Relaxed structures: Na2AuCoO4

In Na2AuCoO4, one O atom in 16 (5-fold site) was replaced by N, F or Cl. All runs used one cell of 32 atoms, in which the atoms and the lattice relaxed.

Na2AuCoO4 (Amm2), spin-polarized, not the ground state, relaxed in HSE06:
{"group": "Amm2", "cell": {"a": 5.642, "b": 3.676, "c": 11.072}, "sites": [["Au", "2b", 0.5, 0, 0.7111], ["Co", "2a", 0, 0, 0.7159], ["Na", "2a", 0, 0, 0.9992], ["Na", "2b", 0.5, 0, 0.4304], ["O", "4c", 0.2263, 0, 0.5989], ["O", "4c", 0.2364, 0, 0.8282]]}

Na2AuCoO4 (Amm2), spin-polarized, not the ground state, relaxed in PBEsol:
{"group": "Amm2", "cell": {"a": 5.658, "b": 3.613, "c": 10.982}, "sites": [["Au", "2b", 0.5, 0, 0.2894], ["Co", "2a", 0, 0, 0.284], ["Na", "2a", 0, 0, 0.9985], ["Na", "2b", 0.5, 0, 0.5705], ["O", "4c", 0.2255, 0, 0.4023], ["O", "4c", 0.2357, 0, 0.1711]]}

N substituting for O (5-fold site) in Na2AuCoO4 (Amm2), 1 in 16, spin-polarized, not the ground state, relaxed in HSE06:
32
Lattice="-0.1008 -5.5208 5.559 5.575 1.8654 5.4798 -5.7152 1.8165 5.6398" pbc="T T T"
O -1.429 0.007 1.883
O 1.257 -0.021 1.888
Co -0.016 -0.008 3.154
N 1.27 -0.025 4.432
O -1.283 0.002 4.468
Na -0.14 -1.867 5.6
Na 2.9 0.039 6.328
Na -2.846 -0.008 6.358
O 4.142 -1.812 7.408
O 1.159 -1.914 7.473
O -1.504 -1.841 7.494
O -1.443 1.851 7.468
O 1.21 1.869 7.468
Co -0.153 -1.868 8.727
Au 2.668 -1.85 8.734
Co -0.107 1.853 8.716
Au 2.718 1.867 8.729
Au -2.977 -1.838 8.813
Au -2.94 1.827 8.81
O 1.144 -1.875 10.003
O -1.417 -1.832 10.038
O 4.231 -1.799 9.952
O -1.376 1.845 10.027
O 1.186 1.854 10.002
O -4.504 -1.837 10.078
Na 5.449 -3.644 11.033
Na -0.157 -0.001 11.119
Na -0.21 -3.66 11.158
Na 2.69 -1.856 11.859
Na -2.938 -1.827 11.921
O 1.093 0.019 13.023
Co -0.222 0.021 14.279

N substituting for O (5-fold site) in Na2AuCoO4 (Amm2), 1 in 16, spin-polarized, not the ground state, relaxed in PBEsol:
32
Lattice="-0.0452 -5.4442 5.4998 5.6236 1.8181 5.4572 -5.7041 1.8106 5.5418" pbc="T T T"
O -1.424 0.002 1.856
O 1.266 -0.007 1.879
Co -0.019 -0.008 3.16
O -1.313 -0.009 4.432
N 1.232 -0.011 4.377
Na -0.045 -1.836 5.492
Na 5.59 1.81 5.452
Na -2.848 0 6.296
Na 2.849 0.025 6.26
O -1.403 -1.796 7.399
O 1.259 -1.821 7.388
O -1.371 1.82 7.365
O 1.245 1.84 7.386
Co -0.063 -1.803 8.629
Co -0.082 1.822 8.612
Au -2.895 -1.82 8.706
Au 2.769 -1.81 8.664
Au -2.916 1.806 8.702
Au 2.752 1.822 8.659
O -1.332 -1.804 9.934
O 1.223 -1.788 9.914
O 4.334 -1.808 9.889
O -1.338 1.807 9.919
O 1.195 1.821 9.912
O -4.442 -1.85 9.957
Na -0.081 -3.611 10.974
Na -0.078 0.008 10.984
Na -2.884 -1.814 11.8
Na 2.797 -1.84 11.76
O -1.442 -0.018 12.896
O 1.221 -0.013 12.883
Co -0.101 -0.013 14.127

N substituting for O (5-fold site) in Na2AuCoO4 (Amm2), 1 in 16, spin-polarized, not the ground state, relaxed in r2SCAN:
32
Lattice="-0.042 -5.3411 5.5263 5.636 1.7885 5.4915 -5.6986 1.7721 5.5611" pbc="T T T"
O -1.397 0.003 1.87
O 1.272 -0.008 1.878
Co 0.008 -0.005 3.171
O -1.287 -0.003 4.446
N 1.238 -0.011 4.404
Na 5.604 1.784 5.494
Na -0.055 -1.821 5.557
Na -2.847 -0.011 6.306
Na 2.873 0.017 6.3
O -1.402 -1.764 7.425
O 1.273 -1.799 7.415
O -1.375 1.784 7.398
O 1.277 1.795 7.415
Au -2.891 -1.782 8.744
Co -0.056 -1.776 8.667
Au 2.777 -1.781 8.709
Au -2.899 1.773 8.736
Co -0.059 1.784 8.655
Au 2.778 1.791 8.704
O 4.343 -1.769 9.944
O -4.441 -1.805 10.001
O -1.326 -1.769 9.981
O 1.227 -1.772 9.966
O -1.329 1.777 9.965
O 1.219 1.785 9.963
Na -0.084 -3.523 11.072
Na -0.064 0.007 11.06
Na -2.875 -1.769 11.832
Na 2.786 -1.794 11.808
O -1.431 -0.009 12.948
O 1.243 -0.001 12.938
Co -0.087 -0.003 14.191

Cl substituting for O (5-fold site) in Na2AuCoO4 (Amm2), 1 in 16, spin-polarized, not the ground state, relaxed in HSE06:
32
Lattice="-0.4657 -5.7119 5.4899 5.7344 2.3737 5.4952 -5.6602 1.6041 5.681" pbc="T T T"
O -1.363 0.146 1.757
Co 0.11 0.108 3.013
O -1.18 0.118 4.453
Cl 1.681 -0.318 5.004
Na -0.577 -2.062 5.507
Na -2.755 0.054 6.328
Na 3.648 0.533 6.526
O 0.785 -2.092 7.433
O -1.887 -1.904 7.44
O 3.838 -1.627 7.353
O 1.449 2.369 7.479
O -4.006 1.658 7.604
O -1.182 2.092 7.592
Au 2.322 -1.743 8.639
Au -3.376 -2.04 8.748
Co -0.526 -1.943 8.664
Au 3.016 2.466 8.699
Co 0.23 2.179 8.789
Au -2.544 1.756 8.942
O 0.8 -1.849 9.917
O 3.882 -1.46 9.852
O -4.902 -2.153 10.025
O -1.803 -1.895 9.968
O 1.535 2.4 10.009
O -0.972 1.901 10.133
Na -0.463 -3.69 11.125
Na -0.448 -0.217 11.121
Na -5.947 -4.005 11.182
Na 2.414 -1.588 11.752
Na -3.328 -1.998 11.912
O 0.828 0.135 13.007
Co -0.479 0.099 14.258

Cl substituting for O (5-fold site) in Na2AuCoO4 (Amm2), 1 in 16, spin-polarized, not the ground state, relaxed in PBEsol:
32
Lattice="-0.496 -5.605 5.4055 5.6922 2.3558 5.4022 -5.7027 1.6159 5.6627" pbc="T T T"
O -1.386 0.215 1.796
Co 0.084 0.192 2.991
O -1.189 0.164 4.414
Cl 1.598 -0.31 5.046
Na -0.591 -2.02 5.377
Na -2.754 0.133 6.331
Na 3.612 0.539 6.506
O 3.809 -1.651 7.2
O 0.745 -2.115 7.313
O -1.913 -1.886 7.319
O 1.34 2.383 7.413
O -1.292 2.116 7.525
O -4.183 1.641 7.561
Co -0.553 -1.93 8.539
Au 2.294 -1.741 8.501
Au -3.404 -1.993 8.637
Au 2.914 2.487 8.616
Co 0.104 2.222 8.713
Au -2.701 1.823 8.902
O 3.865 -1.416 9.696
O -1.824 -1.812 9.846
O 0.77 -1.819 9.787
O -4.928 -2.089 9.921
O 1.435 2.363 9.931
O -1.085 2.049 10.085
Na -0.49 -0.095 10.886
Na -6.083 -3.904 11.046
Na -0.522 -3.59 10.992
Na 2.334 -1.456 11.575
Na -3.318 -1.858 11.754
O 0.748 0.134 12.814
Co -0.549 0.122 14.071

Cl substituting for O (5-fold site) in Na2AuCoO4 (Amm2), 1 in 16, spin-polarized, not the ground state, relaxed in r2SCAN:
32
Lattice="-0.508 -5.4285 5.4222 5.7503 2.3567 5.4894 -5.6746 1.5583 5.6884" pbc="T T T"
O -1.355 0.194 1.782
Co 0.129 0.187 2.999
O -1.164 0.186 4.439
Cl 1.648 -0.337 4.999
Na -0.594 -1.958 5.476
Na 0.027 1.968 5.65
Na -2.73 0.154 6.303
Na 3.515 0.649 6.495
O 3.837 -1.485 7.3
O 0.766 -1.953 7.396
O -1.897 -1.771 7.394
O 1.459 2.248 7.467
O -4.069 1.638 7.567
O -1.198 2.086 7.566
Co -0.54 -1.786 8.628
Au 2.317 -1.598 8.603
Au -3.396 -1.901 8.713
Au 3.016 2.439 8.705
Co 0.208 2.145 8.776
Au -2.595 1.773 8.923
O 3.891 -1.29 9.813
O -1.815 -1.701 9.936
O 0.785 -1.702 9.892
O -4.934 -2.022 9.992
O 1.52 2.293 10.015
O -1.008 1.999 10.137
Na -6.05 -3.841 11.117
Na -0.456 -0.069 11.08
Na 2.386 -1.317 11.691
Na -3.329 -1.767 11.835
O 0.821 0.211 12.957
Co -0.491 0.211 14.211
